Relaxed structures: CdSnO3

Biaxial strain was applied to CdSnO3 in the (0001) plane. Positive strain is tensile. The atoms and the rest of the lattice relaxed, so that the only stress is the imposed one.

CdSnO3 (R32), relaxed in PBEsol (our DFT code):
{"group": "R32", "cell": {"a": 5.567, "c": 14.394}, "sites": [["Cd", "6c", 0, 0, 0.1129], ["O", "9d", 0, 0.6682, 0], ["O", "9e", 0, 0.2723, 0.5], ["Sn", "6c", 0, 0, 0.396]]}

CdSnO3 (R32), relaxed in PBE+D3(BJ) (SIESTA):
{"group": "R32", "cell": {"a": 5.664, "c": 14.48}, "sites": [["Cd", "6c", 0, 0, 0.1155], ["O", "9d", 0, 0.6749, 0], ["O", "9e", 0, 0.2721, 0.5], ["Sn", "6c", 0, 0, 0.3944]]}

CdSnO3 (R32), -3% biaxial strain in the (0001) plane, relaxed in PBEsol (our DFT code):
{"group": "R32", "cell": {"a": 5.4, "c": 14.859}, "sites": [["Cd", "6c", 0, 0, 0.1086], ["O", "9d", 0, 0.6693, 0], ["O", "9e", 0, 0.2753, 0.5], ["Sn", "6c", 0, 0, 0.3985]]}

CdSnO3 (R32), -3% biaxial strain in the (0001) plane, relaxed in r2SCAN (our DFT code):
{"group": "R32", "cell": {"a": 5.402, "c": 14.847}, "sites": [["Cd", "6c", 0, 0, 0.1082], ["O", "9d", 0, 0.6659, 0], ["O", "9e", 0, 0.2742, 0.5], ["Sn", "6c", 0, 0, 0.3987]]}

CdSnO3 (R32), -3% biaxial strain in the (0001) plane, relaxed in PBE+D3(BJ) (SIESTA):
{"group": "R32", "cell": {"a": 5.494, "c": 14.948}, "sites": [["Cd", "6c", 0, 0, 0.1113], ["O", "9d", 0, 0.6763, 0], ["O", "9e", 0, 0.2746, 0.5], ["Sn", "6c", 0, 0, 0.3969]]}

CdSnO3 (R32), -1.5% biaxial strain in the (0001) plane, relaxed in PBEsol (our DFT code):
{"group": "R32", "cell": {"a": 5.483, "c": 14.618}, "sites": [["Cd", "6c", 0, 0, 0.1108], ["O", "9d", 0, 0.669, 0], ["O", "9e", 0, 0.2737, 0.5], ["Sn", "6c", 0, 0, 0.3972]]}

CdSnO3 (R32), -1.5% biaxial strain in the (0001) plane, relaxed in r2SCAN (our DFT code):
{"group": "R32", "cell": {"a": 5.485, "c": 14.615}, "sites": [["Cd", "6c", 0, 0, 0.1105], ["O", "9d", 0, 0.6655, 0], ["O", "9e", 0, 0.2725, 0.5], ["Sn", "6c", 0, 0, 0.3975]]}

CdSnO3 (R32), -1.5% biaxial strain in the (0001) plane, relaxed in PBE+D3(BJ) (SIESTA):
{"group": "R32", "cell": {"a": 5.579, "c": 14.705}, "sites": [["Cd", "6c", 0, 0, 0.1134], ["O", "9d", 0, 0.6758, 0], ["O", "9e", 0, 0.2733, 0.5], ["Sn", "6c", 0, 0, 0.3956]]}

CdSnO3 (R32), +1.5% biaxial strain in the (0001) plane, relaxed in PBEsol (our DFT code):
{"group": "R32", "cell": {"a": 5.65, "c": 14.187}, "sites": [["Cd", "6c", 0, 0, 0.1147], ["O", "9d", 0, 0.6671, 0], ["O", "9e", 0, 0.2712, 0.5], ["Sn", "6c", 0, 0, 0.3949]]}

CdSnO3 (R32), +1.5% biaxial strain in the (0001) plane, relaxed in r2SCAN (our DFT code):
{"group": "R32", "cell": {"a": 5.653, "c": 14.2}, "sites": [["Cd", "6c", 0, 0, 0.1145], ["O", "9d", 0, 0.6636, 0], ["O", "9e", 0, 0.2698, 0.5], ["Sn", "6c", 0, 0, 0.3952]]}

CdSnO3 (R32), +1.5% biaxial strain in the (0001) plane, relaxed in PBE+D3(BJ) (SIESTA):
{"group": "R32", "cell": {"a": 5.749, "c": 14.276}, "sites": [["Cd", "6c", 0, 0, 0.1169], ["O", "9d", 0, 0.6737, 0], ["O", "9e", 0, 0.2713, 0.5], ["Sn", "6c", 0, 0, 0.3934]]}

CdSnO3 (R32), +3% biaxial strain in the (0001) plane, relaxed in PBEsol (our DFT code):
{"group": "R32", "cell": {"a": 5.734, "c": 13.999}, "sites": [["Cd", "6c", 0, 0, 0.1163], ["O", "9d", 0, 0.6657, 0], ["O", "9e", 0, 0.2702, 0.5], ["Sn", "6c", 0, 0, 0.3939]]}

CdSnO3 (R32), +3% biaxial strain in the (0001) plane, relaxed in PBE (VASP):
{"group": "R32", "cell": {"a": 5.819, "c": 14.25}, "sites": [["Cd", "6c", 0, 0, 0.1164], ["O", "9d", 0, 0.6623, 0], ["O", "9e", 0, 0.2685, 0.5], ["Sn", "6c", 0, 0, 0.3946]]}

CdSnO3 (R32), +3% biaxial strain in the (0001) plane, relaxed in r2SCAN (our DFT code):
{"group": "R32", "cell": {"a": 5.736, "c": 14.021}, "sites": [["Cd", "6c", 0, 0, 0.1163], ["O", "9d", 0, 0.6621, 0], ["O", "9e", 0, 0.2687, 0.5], ["Sn", "6c", 0, 0, 0.3943]]}

CdSnO3 (R32), +3% biaxial strain in the (0001) plane, relaxed in PBE+D3(BJ) (SIESTA):
{"group": "R32", "cell": {"a": 5.834, "c": 14.091}, "sites": [["Cd", "6c", 0, 0, 0.1183], ["O", "9d", 0, 0.6722, 0], ["O", "9e", 0, 0.2707, 0.5], ["Sn", "6c", 0, 0, 0.3925]]}

CdSnO3 (R32), +3% biaxial strain in the (0001) plane, other dimensions held, relaxed in PBEsol (our DFT code):
{"group": "R32", "cell": {"a": 5.734, "c": 14.394}, "sites": [["Cd", "6c", 0, 0, 0.1149], ["O", "9d", 0, 0.6635, 0], ["O", "9e", 0, 0.2698, 0.5], ["Sn", "6c", 0, 0, 0.3954]]}

CdSnO3 (R32), +3% biaxial strain in the (0001) plane, other dimensions held, relaxed in r2SCAN (our DFT code):
{"group": "R32", "cell": {"a": 5.736, "c": 14.398}, "sites": [["Cd", "6c", 0, 0, 0.1152], ["O", "9d", 0, 0.6597, 0], ["O", "9e", 0, 0.2683, 0.5], ["Sn", "6c", 0, 0, 0.3957]]}

CdSnO3 (R32), +3% biaxial strain in the (0001) plane, other dimensions held, relaxed in PBE+D3(BJ) (SIESTA):
{"group": "R32", "cell": {"a": 5.834, "c": 14.48}, "sites": [["Cd", "6c", 0, 0, 0.1169], ["O", "9d", 0, 0.6705, 0], ["O", "9e", 0, 0.2703, 0.5], ["Sn", "6c", 0, 0, 0.394]]}
